Co2Ag2AlSb (P3m1)

Co2Ag2AlSb was modelled from Co2Ag2AlAs (P3m1; itself made from Ni2Ge by substitution) by replacing As by Sb.

How was it computed?
VASP relaxed the cell in PBE, with PBE PAW potentials (Al, Co, Ag, Sb), a 450 eV cutoff, Gaussian smearing of 0.1 eV. A copy was also relaxed with the machine-learned potential SevenNet-l3i5.

Computing times, on virtual CPUs of a shared server
Method | k-points | One run
PBE (VASP) | 10×10×6 | 1.7 min on 1 CPU
SevenNet-l3i5 | n/a | under 1 s on 1 CPU
One run is the wall time to compute the 6-atom cell from scratch, at fixed geometry with those k-points, plus any analysis of its bands, orbitals and charges, which differs between methods.

A machine-learned potential finds that this structure, once disturbed, distorts and gains at least 46 meV per atom. The density of states is a broadened average over interpolated bands, and can be 20% or more from the value at the Fermi level itself. The orbitals' densities at the program's own Fermi level add up to more than the PBE density of states. Two such values in three are over 10% too low, and some by half. The properties listed below are for a state with no moment on Co.

Where are the atoms?
Trigonal, P3m1 (No. 156), with a = 4.095 Å, c = 6.860 Å
Al 1a (0, 0, 0.707)
Co 1c (2/3, 1/3, 0.756), 1b (1/3, 2/3, 0.549)
Sb 1c (2/3, 1/3, 0.393)
Ag 1a (0, 0, 0.151), 1b (1/3, 2/3, 0.943)

What is known of its stability?
At 0 K, SevenNet-l3i5 finds no imaginary vibration in a supercell of 24 atoms. In PBE it is unstable against its elements.

What does the calculation predict?
Property | PBE | SevenNet-l3i5
Formation energy (eV/atom) | 0.107 | −0.029
Volume per atom (Å³) | 16.60 | 16.79
Bulk modulus (GPa) | n/a | 90
Density of states at E_F (states/eV per atom) | 0.80 | n/a

It has no band gap in PBE, and the states at the Fermi level are mainly Co d.